Relaxed structures: TiRhPdGa

One point defect at a time was put into TiRhPdGa: Ga vacancy; Ti-on-Ga antisite. The perfect cell has 32 atoms. Its lattice was held, and the atoms relaxed.

TiRhPdGa (I-4m2), relaxed in PBEsol:
{"group": "I-4m2", "cell": {"a": 3.952, "c": 7.244}, "sites": [["Ga", "2b", 0, 0, 0.5], ["Pd", "2d", 0, 0.5, 0.75], ["Rh", "2c", 0, 0.5, 0.25], ["Ti", "2a", 0, 0, 0]]}

TiRhPdGa (I-4m2), relaxed in r2SCAN+SOC:
{"group": "I-4m2", "cell": {"a": 3.983, "c": 7.246}, "sites": [["Ga", "2b", 0, 0, 0.5], ["Pd", "2d", 0, 0.5, 0.75], ["Rh", "2c", 0, 0.5, 0.25], ["Ti", "2a", 0, 0, 0]]}

A neutral Ga vacancy in TiRhPdGa (I-4m2), 32-atom cell, relaxed in r2SCAN:
{"group": "I-4m2", "cell": {"a": 7.968, "c": 14.49}, "sites": [["Ga", "2a", 0, 0, 0], ["Ga", "4f", 0, 0.5, 0.5004], ["Ga", "8h", 0.2498, 0.2502, 0.75], ["Pd", "8i", 0, 0.2451, 0.6261], ["Pd", "8i", 0, 0.2497, 0.1212], ["Rh", "8i", 0, 0.2499, 0.3715], ["Rh", "8i", 0, 0.2525, 0.8752], ["Ti", "2c", 0, 0.5, 0.25], ["Ti", "2d", 0, 0.5, 0.75], ["Ti", "4e", 0, 0, 0.2467], ["Ti", "8g", 0.2371, 0.2371, 0.5]]}

A neutral Ga vacancy in TiRhPdGa (I-4m2), 32-atom cell, relaxed in PBEsol:
{"group": "I-4m2", "cell": {"a": 7.903, "c": 14.488}, "sites": [["Ga", "2a", 0, 0, 0], ["Ga", "4f", 0, 0.5, 0.5005], ["Ga", "8h", 0.2499, 0.2501, 0.75], ["Pd", "8i", 0, 0.2451, 0.6262], ["Pd", "8i", 0, 0.2498, 0.1214], ["Rh", "8i", 0, 0.2497, 0.3719], ["Rh", "8i", 0, 0.2524, 0.8754], ["Ti", "2c", 0, 0.5, 0.25], ["Ti", "2d", 0, 0.5, 0.75], ["Ti", "4e", 0, 0, 0.2467], ["Ti", "8g", 0.2368, 0.2368, 0.5]]}

A neutral Ga vacancy in TiRhPdGa (I-4m2), 32-atom cell, relaxed in r2SCAN+SOC:
{"group": "I-4m2", "cell": {"a": 7.967, "c": 14.492}, "sites": [["Ga", "2a", 0, 0, 0], ["Ga", "4f", 0, 0.5, 0.5004], ["Ga", "8h", 0.2498, 0.2502, 0.75], ["Pd", "8i", 0, 0.2451, 0.626], ["Pd", "8i", 0, 0.2497, 0.1212], ["Rh", "8i", 0, 0.2499, 0.3714], ["Rh", "8i", 0, 0.2525, 0.8752], ["Ti", "2c", 0, 0.5, 0.25], ["Ti", "2d", 0, 0.5, 0.75], ["Ti", "4e", 0, 0, 0.2467], ["Ti", "8g", 0.2371, 0.2371, 0.5]]}

A neutral Ti-on-Ga antisite in TiRhPdGa (I-4m2), 32-atom cell, relaxed in r2SCAN:
{"group": "I-4m2", "cell": {"a": 7.968, "c": 14.49}, "sites": [["Ga", "2a", 0, 0, 0], ["Ga", "4f", 0, 0.5, 0.5013], ["Ga", "8h", 0.2494, 0.2506, 0.25], ["Pd", "8i", 0, 0.2509, 0.6278], ["Pd", "8i", 0, 0.252, 0.1268], ["Rh", "8i", 0, 0.2463, 0.3755], ["Rh", "8i", 0, 0.2483, 0.8727], ["Ti", "2b", 0, 0, 0.5], ["Ti", "2c", 0, 0.5, 0.25], ["Ti", "2d", 0, 0.5, 0.75], ["Ti", "4e", 0, 0, 0.2497], ["Ti", "8g", 0.2483, 0.2483, 0]]}

A neutral Ti-on-Ga antisite in TiRhPdGa (I-4m2), 32-atom cell, relaxed in PBEsol:
{"group": "I-4m2", "cell": {"a": 7.903, "c": 14.488}, "sites": [["Ga", "2a", 0, 0, 0], ["Ga", "4f", 0, 0.5, 0.5011], ["Ga", "8h", 0.2494, 0.2506, 0.25], ["Pd", "8i", 0, 0.2506, 0.6275], ["Pd", "8i", 0, 0.2519, 0.1264], ["Rh", "8i", 0, 0.2464, 0.375], ["Rh", "8i", 0, 0.2487, 0.8727], ["Ti", "2b", 0, 0, 0.5], ["Ti", "2c", 0, 0.5, 0.25], ["Ti", "2d", 0, 0.5, 0.75], ["Ti", "4e", 0, 0, 0.2496], ["Ti", "8g", 0.2489, 0.2489, 0]]}

A neutral Ti-on-Ga antisite in TiRhPdGa (I-4m2), 32-atom cell, relaxed in r2SCAN+SOC:
{"group": "I-4m2", "cell": {"a": 7.967, "c": 14.492}, "sites": [["Ga", "2a", 0, 0, 0], ["Ga", "4f", 0, 0.5, 0.5013], ["Ga", "8h", 0.2494, 0.2506, 0.25], ["Pd", "8i", 0, 0.2509, 0.6278], ["Pd", "8i", 0, 0.2521, 0.1268], ["Rh", "8i", 0, 0.2462, 0.3756], ["Rh", "8i", 0, 0.2482, 0.8727], ["Ti", "2b", 0, 0, 0.5], ["Ti", "2c", 0, 0.5, 0.25], ["Ti", "2d", 0, 0.5, 0.75], ["Ti", "4e", 0, 0, 0.2497], ["Ti", "8g", 0.2482, 0.2482, 0]]}
